Relaxed structures: In2Sb4Se4Te5

In a sheet of In2Sb4Se4Te5, one Sb atom in 8 (site 2 of 4) was replaced by Ti or Ge. All runs used one cell of 30 atoms, in which the atoms and the in-plane lattice relaxed.

A sheet of In2Sb4Se4Te5, relaxed in r2SCAN:
30
Lattice="11.1915 0.0329 0 -1.5568 8.1356 0 0 0 20.243" pbc="T T F"
Te 4.858 0.93 6.462
Te 4.08 4.998 6.462
Se 8.041 3.648 6.735
Se 7.262 7.716 6.735
Se 1.013 2.301 6.833
Se 0.234 6.369 6.833
Sb 5.727 3.205 8.065
Sb 4.949 7.273 8.065
Sb 2.362 0.452 8.335
Sb 9.64 1.842 8.284
Sb 1.584 4.52 8.335
Sb 8.861 5.91 8.284
Se 0.019 0.004 9.979
Se -0.76 4.072 9.979
Te 7.364 1.409 10.224
Se 3.38 2.754 10.241
Te 6.586 5.477 10.224
Se 2.601 6.822 10.241
In 4.612 0.882 11.98
Sb 0.73 2.248 11.981
In 3.834 4.95 11.98
Sb -0.048 6.316 11.981
In 7.848 3.61 12.2
In 7.069 7.678 12.2
Te 9.607 1.838 13.65
Te 5.431 3.148 13.605
Te 8.828 5.906 13.65
Te 4.653 7.215 13.605
Te 2.26 0.433 13.677
Te 1.482 4.501 13.677

A sheet of In2Sb4Se4Te5, relaxed in PBEsol:
30
Lattice="10.922 -0.0122 0 -1.552 8.1125 0 0 0 20.243" pbc="T T F"
Te 4.604 0.881 6.52
Te 3.828 4.937 6.52
Se 7.846 3.604 6.767
Se 7.07 7.66 6.767
Se 0.891 2.273 6.881
Se 0.115 6.329 6.881
Sb 5.516 3.158 8.17
Sb 4.74 7.214 8.17
Sb 9.4 1.798 8.286
Sb 8.624 5.854 8.286
Sb 2.326 0.444 8.392
Sb 1.55 4.501 8.392
Se 10.043 4.024 10.107
Se 9.267 8.08 10.107
Te 7.048 1.349 10.194
Se 3.252 2.726 10.154
Te 6.272 5.405 10.194
Se 2.476 6.782 10.154
Sb 0.743 2.245 11.913
Sb -0.033 6.301 11.913
In 4.61 0.882 11.965
In 3.834 4.939 11.965
In 7.805 3.596 12.096
In 7.029 7.653 12.096
Te 2.276 0.435 13.61
Te 9.416 1.802 13.641
Te 5.392 3.134 13.555
Te 1.5 4.492 13.61
Te 8.64 5.859 13.641
Te 4.616 7.191 13.555

Ti substituting for Sb (site 2 of 4) in a sheet of In2Sb4Se4Te5, 1 in 8, relaxed in r2SCAN:
30
Lattice="11.0804 0.0212 0 -1.5498 8.0837 0 0 0 20.243" pbc="T T F"
Te 4.799 0.91 6.465
Te 4.074 4.962 6.494
Se 0.157 6.292 6.808
Se 0.688 2.239 6.943
Se 8.166 3.467 6.891
Se 7.318 7.873 6.897
Sb 5.722 3.158 8.104
Sb 4.908 7.246 8.131
Sb 8.789 5.89 8.209
Sb 2.356 0.454 8.336
Sb 1.526 4.477 8.299
Ti 9.67 1.851 8.352
Se 11.002 0.176 9.849
Se 10.284 3.893 9.856
Se 2.542 6.804 10.116
Te 7.463 1.421 10.159
Se 3.332 2.689 10.157
Te 6.481 5.422 10.234
In 4.594 0.88 11.909
Sb 0.679 2.225 11.933
In 3.879 4.934 11.894
Sb -0.12 6.263 12.061
In 7.737 3.553 12.249
In 6.968 7.631 12.238
Te 2.232 0.421 13.631
Te 5.314 3.096 13.629
Te 1.482 4.48 13.602
Te 4.545 7.176 13.614
Te 9.532 1.822 13.707
Te 8.698 5.849 13.734

Ti substituting for Sb (site 2 of 4) in a sheet of In2Sb4Se4Te5, 1 in 8, relaxed in PBEsol:
30
Lattice="10.9098 0.0071 0 -1.536 8.0152 0 0 0 20.243" pbc="T T F"
Te 4.639 0.876 6.514
Te 3.913 4.903 6.553
Se 0.106 6.239 6.82
Se 8.025 3.404 6.938
Se 7.181 7.812 6.939
Se 0.634 2.204 6.995
Sb 5.576 3.115 8.194
Sb 8.657 5.809 8.225
Sb 4.803 7.174 8.209
Sb 2.313 0.445 8.35
Sb 1.536 4.443 8.345
Ti 9.487 1.816 8.376
Se 10.745 0.137 9.921
Se 10.031 3.837 9.925
Se 3.252 2.684 10.107
Se 2.48 6.717 10.085
Te 7.267 1.387 10.165
Te 6.323 5.357 10.223
Sb 0.692 2.206 11.844
In 4.626 0.887 11.867
In 3.86 4.894 11.912
Sb -0.082 6.222 11.894
In 7.703 3.539 12.232
In 6.926 7.565 12.224
Te 2.256 0.417 13.519
Te 1.471 4.453 13.519
Te 5.273 3.068 13.613
Te 4.504 7.114 13.608
Te 9.443 1.8 13.697
Te 8.645 5.811 13.689

Ge substituting for Sb (site 2 of 4) in a sheet of In2Sb4Se4Te5, 1 in 8, relaxed in r2SCAN (doubtful: the cells may differ in a second way, such as a distortion that only some of them made, so their differences needn't come from the stated change):
30
Lattice="11.0419 0.105 0 -1.4813 8.301 0 0 0 20.243" pbc="T T F"
Te 4.638 1.022 6.505
Te 4.191 5.181 6.476
Se 7.122 8.041 6.672
Se 8.096 3.548 6.815
Se 0.527 1.984 6.858
Se 0.327 6.555 6.894
Ge 9.361 1.687 8.042
Sb 4.921 7.511 8.034
Sb 5.752 3.282 8.103
Sb 2.154 0.525 8.279
Sb 1.683 4.84 8.439
Sb 8.852 6.024 8.417
Se -0.725 4.294 10.024
Se 2.566 6.689 10.098
Se 9.402 8.258 10.054
Te 6.498 5.582 10.168
Te 7.2 1.486 10.262
Se 3.443 2.868 10.323
Sb -0.008 6.455 11.836
In 3.825 5.034 12.009
In 4.762 1.268 12.137
Sb 0.787 2.313 12.062
In 7.16 7.944 12.061
In 7.846 3.803 12.178
Te 4.671 7.417 13.445
Te 2.34 0.499 13.595
Te 8.787 6.146 13.598
Te 9.489 1.953 13.66
Te 1.483 4.583 13.665
Te 5.518 3.447 13.789

Ge substituting for Sb (site 2 of 4) in a sheet of In2Sb4Se4Te5, 1 in 8, relaxed in PBEsol:
30
Lattice="10.7974 -0.0199 0 -1.5401 8.0632 0 0 0 20.243" pbc="T T F"
Te 4.508 0.877 6.501
Te 3.785 4.894 6.52
Se 7.832 3.492 6.794
Se 7.021 7.706 6.789
Se 0.679 2.226 6.941
Se 0.063 6.285 6.861
Sb 5.488 3.123 8.156
Sb 4.704 7.191 8.155
Ge 9.238 1.764 8.266
Sb 8.518 5.809 8.267
Sb 2.23 0.46 8.4
Sb 1.483 4.441 8.407
Se 3.195 2.705 10.122
Se 9.899 3.975 10.113
Se 2.431 6.729 10.119
Se 9.124 8.022 10.12
Te 6.988 1.335 10.193
Te 6.156 5.362 10.187
In 4.62 0.875 11.939
Sb 0.755 2.233 11.92
Sb -0.029 6.265 11.85
In 3.799 4.92 11.977
In 7.761 3.576 12.103
In 6.984 7.616 12.105
Te 2.299 0.432 13.589
Te 5.359 3.118 13.565
Te 1.491 4.468 13.615
Te 4.595 7.145 13.588
Te 9.337 1.79 13.688
Te 8.575 5.828 13.651
